Relaxed structures: Mn6Co5Ga

Films of Mn6Co5Ga with (010) faces were cut to different thicknesses. Each has the bulk's composition, and bare surfaces. Indices refer to the conventional cell of the ordered crystal (Cmmm). On the cubic axes of the simpler crystal in which Co and Ga aren't told apart, (010) is of the type {110}. The in-plane lattice was held at the bulk's, and all atoms relaxed.

Mn6Co5Ga (Cmmm), spin-polarized, relaxed in PBEsol:
{"group": "Cmmm", "cell": {"a": 4.012, "b": 12.041, "c": 5.696}, "sites": [["Co", "2b", 0, 0.5, 0], ["Co", "4i", 0, 0.1656, 0], ["Co", "4j", 0, 0.1652, 0.5], ["Ga", "2c", 0, 0.5, 0.5], ["Mn", "4k", 0, 0, 0.2421], ["Mn", "8n", 0, 0.3302, 0.2468]]}

The (010) surface of Mn6Co5Ga (Cmmm), 6.0 Å film, spin-polarized, relaxed in r2SCAN:
12
Lattice="5.8433 0 0 0 4.0981 0 0 0 17.0885" pbc="T T F"
Mn 1.421 0 6.48
Mn 4.423 0 6.48
Co 0 2.049 6.478
Co 2.922 2.049 6.517
Co 0 0 8.544
Ga 2.922 0 8.544
Mn 1.399 2.049 8.544
Mn 4.444 2.049 8.544
Mn 1.421 0 10.608
Mn 4.423 0 10.608
Co 0 2.049 10.611
Co 2.922 2.049 10.571

The (010) surface of Mn6Co5Ga (Cmmm), 6.0 Å film, spin-polarized, relaxed in PBEsol:
12
Lattice="5.6955 0 0 0 4.0123 0 0 0 17.0885" pbc="T T F"
Mn 1.405 0 6.454
Mn 4.29 0 6.454
Co 0 2.006 6.673
Co 2.848 2.006 6.741
Co 0 0 8.544
Ga 2.848 0 8.544
Mn 1.366 2.006 8.544
Mn 4.33 2.006 8.544
Co 2.848 2.006 10.347
Co 0 2.006 10.416
Mn 1.405 0 10.635
Mn 4.29 0 10.635

The (010) surface of Mn6Co5Ga (Cmmm), 12.0 Å film, spin-polarized, relaxed in r2SCAN:
24
Lattice="5.8433 0 0 0 4.0981 0 0 0 23.1084" pbc="T T F"
Mn 1.418 0 6.406
Mn 4.425 0 6.406
Co 0 2.049 6.393
Co 2.922 2.049 6.46
Co 0 0 8.473
Ga 2.922 0 8.536
Mn 1.372 2.049 8.454
Mn 4.472 2.049 8.454
Co 0 2.049 10.497
Co 2.922 2.049 10.49
Mn 1.422 0 10.61
Mn 4.421 0 10.61
Mn 1.422 2.049 12.499
Mn 4.421 2.049 12.499
Co 0 0 12.612
Co 2.922 0 12.618
Co 0 2.049 14.635
Ga 2.922 2.049 14.573
Mn 1.372 0 14.655
Mn 4.472 0 14.655
Co 2.922 0 16.648
Co 0 0 16.716
Mn 1.418 2.049 16.702
Mn 4.425 2.049 16.702

The (010) surface of Mn6Co5Ga (Cmmm), 12.0 Å film, spin-polarized, relaxed in PBEsol:
24
Lattice="5.6955 0 0 0 4.0123 0 0 0 23.1084" pbc="T T F"
Mn 1.398 0 6.442
Mn 4.298 0 6.442
Co 0 2.006 6.695
Co 2.848 2.006 6.741
Ga 2.848 0 8.523
Mn 1.376 2.006 8.545
Mn 4.319 2.006 8.545
Co 0 0 8.555
Co 0 2.006 10.546
Co 2.848 2.006 10.536
Mn 1.409 0 10.584
Mn 4.287 0 10.584
Mn 1.409 2.006 12.524
Mn 4.287 2.006 12.524
Co 0 0 12.562
Co 2.848 0 12.573
Mn 1.376 0 14.563
Mn 4.319 0 14.563
Co 0 2.006 14.553
Ga 2.848 2.006 14.585
Co 0 0 16.413
Co 2.848 0 16.367
Mn 1.398 2.006 16.667
Mn 4.298 2.006 16.667

The (010) surface of Mn6Co5Ga (Cmmm), 18.1 Å film, spin-polarized, relaxed in r2SCAN:
36
Lattice="5.8433 0 0 0 4.0981 0 0 0 29.1283" pbc="T T F"
Mn 1.426 0 6.335
Mn 4.417 0 6.335
Co 0 2.049 6.33
Co 2.922 2.049 6.403
Co 0 0 8.401
Mn 1.37 2.049 8.389
Mn 4.473 2.049 8.389
Ga 2.922 0 8.466
Co 0 2.049 10.429
Co 2.922 2.049 10.424
Mn 1.423 0 10.54
Mn 4.42 0 10.54
Mn 1.421 2.049 12.438
Mn 4.422 2.049 12.438
Co 0 0 12.529
Co 2.922 0 12.548
Mn 1.358 0 14.564
Mn 4.485 0 14.564
Co 0 2.049 14.564
Ga 2.922 2.049 14.564
Co 0 0 16.599
Co 2.922 0 16.581
Mn 1.421 2.049 16.69
Mn 4.422 2.049 16.69
Mn 1.423 0 18.588
Mn 4.42 0 18.588
Co 0 2.049 18.7
Co 2.922 2.049 18.704
Co 0 0 20.728
Ga 2.922 0 20.662
Mn 1.37 2.049 20.74
Mn 4.473 2.049 20.74
Co 2.922 2.049 22.726
Mn 1.426 0 22.793
Mn 4.417 0 22.793
Co 0 2.049 22.798

The (010) surface of Mn6Co5Ga (Cmmm), 18.1 Å film, spin-polarized, relaxed in PBEsol:
36
Lattice="5.6955 0 0 0 4.0123 0 0 0 29.1283" pbc="T T F"
Mn 1.398 0 6.439
Mn 4.298 0 6.439
Co 0 2.006 6.696
Co 2.848 2.006 6.741
Ga 2.848 0 8.524
Mn 1.376 2.006 8.544
Mn 4.319 2.006 8.544
Co 0 0 8.556
Co 0 2.006 10.544
Co 2.848 2.006 10.534
Mn 1.409 0 10.584
Mn 4.287 0 10.584
Mn 1.407 2.006 12.519
Mn 4.289 2.006 12.519
Co 0 0 12.568
Co 2.848 0 12.573
Mn 1.379 0 14.564
Mn 4.317 0 14.564
Co 0 2.006 14.564
Ga 2.848 2.006 14.564
Co 0 0 16.561
Co 2.848 0 16.555
Mn 1.407 2.006 16.609
Mn 4.289 2.006 16.609
Mn 1.409 0 18.545
Mn 4.287 0 18.545
Co 0 2.006 18.585
Co 2.848 2.006 18.594
Co 0 0 20.573
Ga 2.848 0 20.605
Mn 1.376 2.006 20.585
Mn 4.319 2.006 20.585
Co 0 2.006 22.432
Co 2.848 2.006 22.388
Mn 1.398 0 22.689
Mn 4.298 0 22.689
